Tetragonal Ba2SrPbO5 from first principles

This crystal was derived from Ba3GeO5 (P-43m) by replacing Ge by Pb, then replacing 33.3% of the Ba by Sr in an ordered pattern.

Method
Structure relaxed by HSE06 in the program VASP. Also run on that structure: rSCAN (VASP). Relaxed separately: r2SCAN (VASP) and the machine-learned potential MACE-MPA-0.

Computing times, on virtual CPUs of a shared Intel Xeon server
Method | k-points | One run
HSE06 (VASP) | 3×3×3 | 8.1 min on 8 CPUs
r2SCAN (VASP) | 4×4×4 | 4.4 min on 1 CPU
rSCAN (VASP) | 4×4×4 | 7.1 min on 1 CPU
MS1 (VASP) | 4×4×4 | 4.4 min on 1 CPU
B3LYP (VASP) | 3×3×3 | 3.8 min on 8 CPUs
MACE-MPA-0 | n/a | under 1 s on 1 CPU
One run is the wall time to compute the 9-atom cell from scratch, at fixed geometry with those k-points, plus any analysis of its bands, orbitals and charges, which differs between methods. Semilocal runs correct the energies, forces and stresses of HSE06 (VASP) for a coarse k-mesh, and a single run's time leaves them out.

Spin-orbit coupling is left out of the properties listed below, though the crystal holds Pb. The HSE06 k-mesh is coarse, which can put its gap about 0.05 eV off.

Structure
The crystal is tetragonal (P-42m). Its primitive cell in extended XYZ format, in Å:
9
Lattice="5.3339 0 0 0 5.8391 0 0 0 5.8391" pbc="T T T"
O 2.667 2.92 2.92
O 1.034 1.247 1.247
O 1.034 4.592 4.592
O 4.3 4.592 1.247
O 4.3 1.247 4.592
Pb 0 0 0
Sr 0 2.92 2.92
Ba 2.667 0 2.92
Ba 2.667 2.92 0

Ba has 6 O at 2.65 to 2.92 Å; Sr has 6 O at 2.58 to 2.67 Å; Pb has 4 O at 2.04 Å.

Properties
Method | Band gap (eV) | Formation energy (eV/atom) | Volume per atom (Å³) | Harmonic-mean electron mass (m_e)
HSE06 | 1.79 | −2.071 | 20.21 | n/a
r2SCAN | 0.84 | −2.257 | 20.27 | 0.454
MACE-MPA-0 | n/a | −2.204 | 20.95 | n/a
rSCAN | 0.92 | n/a | n/a | n/a

In HSE06 the gap is indirect.

Stability
At 0 K, MACE-MPA-0 finds it unstable against strain.